Ta2NbN3 (P3m1)

The starting structure is that of TaN (P6_3mc), with 1/3 of the Ta replaced by Nb in one ordered arrangement.

r2SCAN: meta-GGA DFT (VASP), gave the structure
PET-OMat-S: machine-learned potential, relaxed for itself
LDA: plane-wave DFT (GPAW), at the r2SCAN geometry

Computing times, on virtual CPUs of a shared AMD EPYC server
Method | k-points | One run
r2SCAN (VASP) | 11×11×2 | not given
r2SCAN (GPAW) | 11×11×2 | 9.3 min on 8 CPUs
LDA (GPAW) | 11×11×2 | 4.2 min on 6 CPUs
LAK (VASP) | 11×11×2 | not given
PET-OMat-S | n/a | under 1 s on 1 CPU
One run is the wall time to compute the 12-atom cell from scratch, at fixed geometry with those k-points, plus any analysis of its bands, orbitals and charges, which differs between methods.

A machine-learned potential finds that this structure, once disturbed, distorts and gains at least 58 meV per atom. The density of states is a broadened average over interpolated bands, and can be 20% or more from the value at the Fermi level itself.

Trigonal, P3m1 (No. 156), with a = 3.151 Å, c = 18.203 Å
N 1a (0, 0, 0.1171), 1b (1/3, 2/3, 0.2858), 1a (0, 0, 0.4509), 1b (1/3, 2/3, 0.6186), 1a (0, 0, 0.7844), 1b (1/3, 2/3, 0.9531)
Nb 1b (1/3, 2/3, 0.1768), 1b (1/3, 2/3, 0.8438)
Ta 1a (0, 0, 0.0095), 1a (0, 0, 0.3427), 1b (1/3, 2/3, 0.5104), 1a (0, 0, 0.6770)

Method | Formation energy (eV/atom) | Volume per atom (Å³) | Density of states within 0.4 eV of E_F (states/eV per atom)
r2SCAN | −0.937 | 13.04 | 0.25
PET-OMat-S | −0.750 | 13.33 | n/a
LDA | n/a | n/a | 0.30

It has no band gap in r2SCAN, and the states at the Fermi level are mainly Ta d and Nb d.

At 0 K, PET-OMat-S finds it unstable, with imaginary vibration at the zone centre (down to 35i cm⁻¹).